Relaxed structures: Cs2SeI4

Biaxial strain was applied to Cs2SeI4 in the (001) plane. Positive strain is tensile. Indices refer to the conventional cell of the ordered crystal (I4/mmm). The atoms and the rest of the lattice relaxed, so that the only stress is the imposed one.

Cs2SeI4 (I4/mmm), relaxed in WC (GPAW):
{"group": "I4/mmm", "cell": {"a": 8.248, "c": 10.262}, "sites": [["Cs", "4d", 0, 0.5, 0.25], ["I", "8h", 0.2409, 0.2409, 0], ["Se", "2a", 0, 0, 0]]}

Cs2SeI4 (I4/mmm), relaxed in r2SCAN+D3(BJ) (our DFT code):
{"group": "I4/mmm", "cell": {"a": 8.336, "c": 10.206}, "sites": [["Cs", "4d", 0, 0.5, 0.25], ["I", "8h", 0.2403, 0.2403, 0], ["Se", "2a", 0, 0, 0]]}

Cs2SeI4 (I4/mmm), relaxed in optB88-vdW (CP2K):
{"group": "I4/mmm", "cell": {"a": 8.41, "c": 10.149}, "sites": [["Cs", "4d", 0, 0.5, 0.25], ["I", "8h", 0.2441, 0.2441, 0], ["Se", "2a", 0, 0, 0]]}

Cs2SeI4 (I4/mmm), -2.4% biaxial strain in the (001) plane, relaxed in r2SCAN (our DFT code):
{"group": "I4/mmm", "cell": {"a": 8.254, "c": 10.548}, "sites": [["Cs", "4d", 0, 0.5, 0.25], ["I", "8h", 0.2424, 0.2424, 0], ["Se", "2a", 0, 0, 0]]}

Cs2SeI4 (I4/mmm), -2.4% biaxial strain in the (001) plane, relaxed in PBEsol (our DFT code):
{"group": "I4/mmm", "cell": {"a": 8.031, "c": 10.417}, "sites": [["Cs", "4d", 0, 0.5, 0.25], ["I", "8h", 0.2464, 0.2464, 0], ["Se", "2a", 0, 0, 0]]}

Cs2SeI4 (I4/mmm), -2.4% biaxial strain in the (001) plane, relaxed in WC (GPAW):
{"group": "I4/mmm", "cell": {"a": 8.052, "c": 10.453}, "sites": [["Cs", "4d", 0, 0.5, 0.25], ["I", "8h", 0.2465, 0.2465, 0], ["Se", "2a", 0, 0, 0]]}

Cs2SeI4 (I4/mmm), -2.4% biaxial strain in the (001) plane, relaxed in r2SCAN+D3(BJ) (our DFT code):
{"group": "I4/mmm", "cell": {"a": 8.136, "c": 10.414}, "sites": [["Cs", "4d", 0, 0.5, 0.25], ["I", "8h", 0.2455, 0.2455, 0], ["Se", "2a", 0, 0, 0]]}

Cs2SeI4 (I4/mmm), -2.4% biaxial strain in the (001) plane, relaxed in HSE06 (our DFT code):
{"group": "I4/mmm", "cell": {"a": 8.326, "c": 10.605}, "sites": [["Cs", "4d", 0, 0.5, 0.25], ["I", "8h", 0.2382, 0.2382, 0], ["Se", "2a", 0, 0, 0]]}

Cs2SeI4 (I4/mmm), -2.4% biaxial strain in the (001) plane, relaxed in optB88-vdW (CP2K):
{"group": "I4/mmm", "cell": {"a": 8.208, "c": 10.362}, "sites": [["Cs", "4d", 0, 0.5, 0.25], ["I", "8h", 0.2491, 0.2491, 0], ["Se", "2a", 0, 0, 0]]}

Cs2SeI4 (I4/mmm), -1.2% biaxial strain in the (001) plane, relaxed in r2SCAN (our DFT code):
{"group": "I4/mmm", "cell": {"a": 8.356, "c": 10.447}, "sites": [["Cs", "4d", 0, 0.5, 0.25], ["I", "8h", 0.2397, 0.2397, 0], ["Se", "2a", 0, 0, 0]]}

Cs2SeI4 (I4/mmm), -1.2% biaxial strain in the (001) plane, relaxed in PBEsol (our DFT code):
{"group": "I4/mmm", "cell": {"a": 8.129, "c": 10.319}, "sites": [["Cs", "4d", 0, 0.5, 0.25], ["I", "8h", 0.2437, 0.2437, 0], ["Se", "2a", 0, 0, 0]]}

Cs2SeI4 (I4/mmm), -1.2% biaxial strain in the (001) plane, relaxed in WC (GPAW):
{"group": "I4/mmm", "cell": {"a": 8.151, "c": 10.358}, "sites": [["Cs", "4d", 0, 0.5, 0.25], ["I", "8h", 0.2437, 0.2437, 0], ["Se", "2a", 0, 0, 0]]}

Cs2SeI4 (I4/mmm), -1.2% biaxial strain in the (001) plane, relaxed in r2SCAN+D3(BJ) (our DFT code):
{"group": "I4/mmm", "cell": {"a": 8.236, "c": 10.31}, "sites": [["Cs", "4d", 0, 0.5, 0.25], ["I", "8h", 0.2429, 0.2429, 0], ["Se", "2a", 0, 0, 0]]}

Cs2SeI4 (I4/mmm), -1.2% biaxial strain in the (001) plane, relaxed in HSE06 (our DFT code):
{"group": "I4/mmm", "cell": {"a": 8.429, "c": 10.51}, "sites": [["Cs", "4d", 0, 0.5, 0.25], ["I", "8h", 0.2355, 0.2355, 0], ["Se", "2a", 0, 0, 0]]}

Cs2SeI4 (I4/mmm), -1.2% biaxial strain in the (001) plane, relaxed in optB88-vdW (CP2K):
{"group": "I4/mmm", "cell": {"a": 8.309, "c": 10.255}, "sites": [["Cs", "4d", 0, 0.5, 0.25], ["I", "8h", 0.2467, 0.2467, 0], ["Se", "2a", 0, 0, 0]]}

Cs2SeI4 (I4/mmm), +1.2% biaxial strain in the (001) plane, relaxed in r2SCAN (our DFT code):
{"group": "I4/mmm", "cell": {"a": 8.559, "c": 10.243}, "sites": [["Cs", "4d", 0, 0.5, 0.25], ["I", "8h", 0.2343, 0.2343, 0], ["Se", "2a", 0, 0, 0]]}

Cs2SeI4 (I4/mmm), +1.2% biaxial strain in the (001) plane, relaxed in PBEsol (our DFT code):
{"group": "I4/mmm", "cell": {"a": 8.327, "c": 10.118}, "sites": [["Cs", "4d", 0, 0.5, 0.25], ["I", "8h", 0.2382, 0.2382, 0], ["Se", "2a", 0, 0, 0]]}

Cs2SeI4 (I4/mmm), +1.2% biaxial strain in the (001) plane, relaxed in WC (GPAW):
{"group": "I4/mmm", "cell": {"a": 8.349, "c": 10.163}, "sites": [["Cs", "4d", 0, 0.5, 0.25], ["I", "8h", 0.2381, 0.2381, 0], ["Se", "2a", 0, 0, 0]]}

Cs2SeI4 (I4/mmm), +1.2% biaxial strain in the (001) plane, relaxed in r2SCAN+D3(BJ) (our DFT code):
{"group": "I4/mmm", "cell": {"a": 8.436, "c": 10.098}, "sites": [["Cs", "4d", 0, 0.5, 0.25], ["I", "8h", 0.2376, 0.2376, 0], ["Se", "2a", 0, 0, 0]]}

Cs2SeI4 (I4/mmm), +1.2% biaxial strain in the (001) plane, relaxed in HSE06 (our DFT code):
{"group": "I4/mmm", "cell": {"a": 8.634, "c": 10.32}, "sites": [["Cs", "4d", 0, 0.5, 0.25], ["I", "8h", 0.2301, 0.2301, 0], ["Se", "2a", 0, 0, 0]]}

Cs2SeI4 (I4/mmm), +1.2% biaxial strain in the (001) plane, relaxed in optB88-vdW (CP2K):
{"group": "I4/mmm", "cell": {"a": 8.511, "c": 10.043}, "sites": [["Cs", "4d", 0, 0.5, 0.25], ["I", "8h", 0.2416, 0.2416, 0], ["Se", "2a", 0, 0, 0]]}

Cs2SeI4 (I4/mmm), +2.4% biaxial strain in the (001) plane, relaxed in r2SCAN (our DFT code):
{"group": "I4/mmm", "cell": {"a": 8.66, "c": 10.142}, "sites": [["Cs", "4d", 0, 0.5, 0.25], ["I", "8h", 0.2317, 0.2317, 0], ["Se", "2a", 0, 0, 0]]}

Cs2SeI4 (I4/mmm), +2.4% biaxial strain in the (001) plane, relaxed in PBEsol (our DFT code):
{"group": "I4/mmm", "cell": {"a": 8.426, "c": 10.016}, "sites": [["Cs", "4d", 0, 0.5, 0.25], ["I", "8h", 0.2354, 0.2354, 0], ["Se", "2a", 0, 0, 0]]}

Cs2SeI4 (I4/mmm), +2.4% biaxial strain in the (001) plane, relaxed in WC (GPAW):
{"group": "I4/mmm", "cell": {"a": 8.448, "c": 10.065}, "sites": [["Cs", "4d", 0, 0.5, 0.25], ["I", "8h", 0.2354, 0.2354, 0], ["Se", "2a", 0, 0, 0]]}

Cs2SeI4 (I4/mmm), +2.4% biaxial strain in the (001) plane, relaxed in r2SCAN+D3(BJ) (our DFT code):
{"group": "I4/mmm", "cell": {"a": 8.536, "c": 9.992}, "sites": [["Cs", "4d", 0, 0.5, 0.25], ["I", "8h", 0.235, 0.235, 0], ["Se", "2a", 0, 0, 0]]}

Cs2SeI4 (I4/mmm), +2.4% biaxial strain in the (001) plane, relaxed in HSE06 (our DFT code):
{"group": "I4/mmm", "cell": {"a": 8.736, "c": 10.227}, "sites": [["Cs", "4d", 0, 0.5, 0.25], ["I", "8h", 0.2275, 0.2275, 0], ["Se", "2a", 0, 0, 0]]}

Cs2SeI4 (I4/mmm), +2.4% biaxial strain in the (001) plane, relaxed in optB88-vdW (CP2K):
{"group": "I4/mmm", "cell": {"a": 8.612, "c": 9.938}, "sites": [["Cs", "4d", 0, 0.5, 0.25], ["I", "8h", 0.239, 0.239, 0], ["Se", "2a", 0, 0, 0]]}

Cs2SeI4 (I4/mmm), +2.4% biaxial strain in the (001) plane, other dimensions held, relaxed in r2SCAN (our DFT code):
{"group": "I4/mmm", "cell": {"a": 8.66, "c": 10.345}, "sites": [["Cs", "4d", 0, 0.5, 0.25], ["I", "8h", 0.2318, 0.2318, 0], ["Se", "2a", 0, 0, 0]]}

Cs2SeI4 (I4/mmm), +2.4% biaxial strain in the (001) plane, other dimensions held, relaxed in PBEsol (our DFT code):
{"group": "I4/mmm", "cell": {"a": 8.426, "c": 10.219}, "sites": [["Cs", "4d", 0, 0.5, 0.25], ["I", "8h", 0.2355, 0.2355, 0], ["Se", "2a", 0, 0, 0]]}

Cs2SeI4 (I4/mmm), +2.4% biaxial strain in the (001) plane, other dimensions held, relaxed in WC (GPAW):
{"group": "I4/mmm", "cell": {"a": 8.448, "c": 10.262}, "sites": [["Cs", "4d", 0, 0.5, 0.25], ["I", "8h", 0.2354, 0.2354, 0], ["Se", "2a", 0, 0, 0]]}

Cs2SeI4 (I4/mmm), +2.4% biaxial strain in the (001) plane, other dimensions held, relaxed in r2SCAN+D3(BJ) (our DFT code):
{"group": "I4/mmm", "cell": {"a": 8.536, "c": 10.205}, "sites": [["Cs", "4d", 0, 0.5, 0.25], ["I", "8h", 0.235, 0.235, 0], ["Se", "2a", 0, 0, 0]]}

Cs2SeI4 (I4/mmm), +2.4% biaxial strain in the (001) plane, other dimensions held, relaxed in HSE06 (our DFT code):
{"group": "I4/mmm", "cell": {"a": 8.736, "c": 10.414}, "sites": [["Cs", "4d", 0, 0.5, 0.25], ["I", "8h", 0.2276, 0.2276, 0], ["Se", "2a", 0, 0, 0]]}

Cs2SeI4 (I4/mmm), +2.4% biaxial strain in the (001) plane, other dimensions held, relaxed in optB88-vdW (CP2K):
{"group": "I4/mmm", "cell": {"a": 8.612, "c": 10.149}, "sites": [["Cs", "4d", 0, 0.5, 0.25], ["I", "8h", 0.239, 0.239, 0], ["Se", "2a", 0, 0, 0]]}
